Relaxed structures: GaAl2N3

In GaAl2N3, every Ga atom was replaced by B, Sc or In. Each began in the structure of GaAl2N3, and the atoms and the lattice relaxed within its symmetry.

ScAl2N3 (P-3m1), relaxed in PBEsol (Quantum ESPRESSO):
{"group": "P-3m1", "cell": {"a": 2.976, "c": 7.252}, "sites": [["Al", "2d", "1/3", "2/3", 0.8393], ["N", "1a", 0, 0, 0], ["N", "2d", "1/3", "2/3", 0.3166], ["Sc", "1b", 0, 0, 0.5]]}
